Relaxed structures: Al2AsSb

Superlattices of Al2AsSb and Ga2AsSb were built with (10-10) interfaces. Each has n planes of Al and then n of Ga, and n was varied. Indices refer to the conventional cell of the ordered crystal (R3m). On the cubic axes of the simpler crystal in which As and Sb aren't told apart, (10-10) is of the type {211}. Each stands free: its atoms and lattice relaxed, so the two kinds of layer share one in-plane lattice. The two pure crystals are given unstrained, in the same structure.

AlGaAsSb (Pm), 1 + 1 superlattice, relaxed in LDA (VASP):
{"group": "Pm", "cell": {"a": 7.176, "b": 4.153, "c": 7.192, "beta": 109.32}, "sites": [["Al", "1b", 0.5059, 0.5, 0.0197], ["Al", "1b", 0.9948, 0.5, 0.4819], ["As", "1a", 0.125, 0, 0.3728], ["As", "1b", 0.6253, 0.5, 0.3789], ["Ga", "1a", 0.0052, 0, 0.0131], ["Ga", "1a", 0.4949, 0, 0.4875], ["Sb", "1a", 0.6251, 0, 0.8743], ["Sb", "1b", 0.1238, 0.5, 0.8719]]}

AlGaAsSb (Pm), 2 + 2 superlattice, relaxed in LDA (VASP):
{"group": "Pm", "cell": {"a": 8.319, "b": 4.153, "c": 11.71, "beta": 90.13}, "sites": [["Al", "1a", 0.4894, 0, 0.0053], ["Al", "1a", 0.5127, 0, 0.4945], ["Al", "1b", 0.2369, 0.5, 0.7561], ["Al", "1b", 0.2629, 0.5, 0.2445], ["As", "1a", 0.2485, 0, 0.8756], ["As", "1a", 0.7519, 0, 0.3738], ["As", "1b", 0.5034, 0.5, 0.1248], ["As", "1b", 0.9983, 0.5, 0.6244], ["Ga", "1a", 0.008, 0, 0.9944], ["Ga", "1a", 0.989, 0, 0.5051], ["Ga", "1b", 0.7439, 0.5, 0.2543], ["Ga", "1b", 0.7603, 0.5, 0.7445], ["Sb", "1a", 0.2472, 0, 0.3769], ["Sb", "1a", 0.7493, 0, 0.8743], ["Sb", "1b", 0.4985, 0.5, 0.627], ["Sb", "1b", 0.9998, 0.5, 0.1243]]}

AlGaAsSb (Pm), 3 + 3 superlattice, relaxed in LDA (VASP):
{"group": "Pm", "cell": {"a": 7.17, "b": 4.162, "c": 20.339, "beta": 90.15}, "sites": [["Al", "1a", 0.6663, 0, 0.1723], ["Al", "1a", 0.6687, 0, 0.6604], ["Al", "1b", 0.4993, 0.5, 0.5054], ["Al", "1b", 0.5007, 0.5, 0.9929], ["Al", "1b", 0.8341, 0.5, 0.3273], ["Al", "1b", 0.8343, 0.5, 0.8398], ["As", "1a", 0.0006, 0, 0.8761], ["As", "1a", 0.3318, 0, 0.2086], ["As", "1a", 0.6673, 0, 0.5404], ["As", "1b", 0.1658, 0.5, 0.5423], ["As", "1b", 0.4981, 0.5, 0.8731], ["As", "1b", 0.8342, 0.5, 0.2074], ["Ga", "1a", 0.0006, 0, 0.9959], ["Ga", "1a", 0.0018, 0, 0.5053], ["Ga", "1a", 0.3315, 0, 0.8373], ["Ga", "1a", 0.3324, 0, 0.3282], ["Ga", "1b", 0.1658, 0.5, 0.6618], ["Ga", "1b", 0.1675, 0.5, 0.1714], ["Sb", "1a", 0.0005, 0, 0.3763], ["Sb", "1a", 0.3325, 0, 0.7082], ["Sb", "1a", 0.6664, 0, 0.0422], ["Sb", "1b", 0.167, 0.5, 0.0425], ["Sb", "1b", 0.4984, 0.5, 0.3752], ["Sb", "1b", 0.8341, 0.5, 0.7098]]}

Ga2AsSb (R3m), relaxed in LDA (VASP):
{"group": "R3m", "cell": {"a": 4.131, "c": 20.257}, "sites": [["As", "3a", 0, 0, 0.875], ["Ga", "3a", 0, 0, 0.5048], ["Ga", "3a", 0, 0, 0.9949], ["Sb", "3a", 0, 0, 0.3753]]}
